Crystal record: LaAu3Ge (Cm)

The starting structure is a calculated one from the Alexandria database (agm005724936).

How was it computed?
Structure relaxed by PBEsol in our DFT code. Relaxed separately: the machine-learned potential PET-OMat-S.

Computing times, on virtual CPUs of a shared AMD EPYC server
Method | k-points | One run
PBEsol (our DFT code) | 9×9×9 | 97 s on 1 CPU
r2SCAN (VASP) | 9×9×9 | not given
PET-OMat-S | n/a | under 1 s on 1 CPU
One run is the wall time to compute the 5-atom cell from scratch, at fixed geometry with those k-points, plus any analysis of its bands, orbitals and charges, which differs between methods.

PBEsol: This metal's shear constants change too much with the k-mesh or smearing to give. The plasma energy is the unscreened one, from the bands' slopes on the Fermi surface, which was sampled on a fine grid of its own, and not on the k-mesh. It is not the plasmon's energy, which is shifted by transitions between bands. Among metals that have been measured, Drude fits to optical data mostly come within 10% of such values for simple and noble metals. They are up to about 40% lower for transition metals and their compounds, and lower still for strongly correlated ones. The mean over directions is a root mean square. Spin-orbit coupling can matter with Au: in tests on metals with 5d elements, it lowered the plasma energy by 5% typically and 17% at most. The product ρλ of resistivity and mean free path follows from the Fermi surface alone, which was sampled on a fine grid of its own, and not on the k-mesh. It assumes one mean free path λ for all electrons, and gives neither ρ nor λ by itself. The smaller it is, the less resistivity a thin film's or wire's surfaces add. As a guide to real films it is rough: among metals that have been measured, fits to resistivity against thickness match it for some, and are larger for most, at times tenfold. The mean over directions is a harmonic one. Spin-orbit coupling can matter with Au: in tests on W and Pt, it raised ρλ by 10 to 25%.

What does the calculation predict?
Method | Formation energy (eV/atom) | Volume per atom (Å³) | Drude plasma energy (mean over directions), in eV | Resistivity times mean free path, ρλ (mean over directions), in 10⁻¹⁶ Ω m²
PBEsol | −0.578 | 20.89 | 4.04 | 18.7
PET-OMat-S | −0.604 | 21.93 | n/a | n/a

It has no band gap in PBEsol. r2SCAN in our DFT code has no result, as it relaxes the parent to another structure. The hybrid HSE06 in our DFT code has no result, as it relaxes the parent to another structure.

What is known of its stability?
At 0 K, PET-OMat-S finds no imaginary vibration in a supercell of 40 atoms.

Where are the atoms?
data_LaAu3Ge
_symmetry_space_group_name_H-M 'Cm'
_symmetry_Int_Tables_number 8
_cell_length_a 7.279
_cell_length_b 6.481
_cell_length_c 5.368
_cell_angle_alpha 90
_cell_angle_beta 124.41
_cell_angle_gamma 90
loop_
_atom_site_label
_atom_site_fract_x
_atom_site_fract_y
_atom_site_fract_z
Ge1 0.3107 0 0.7271
La1 0.0031 0 0.0019
Au1 0.6739 0 0.2218
Au2 0.0158 0.2861 0.5294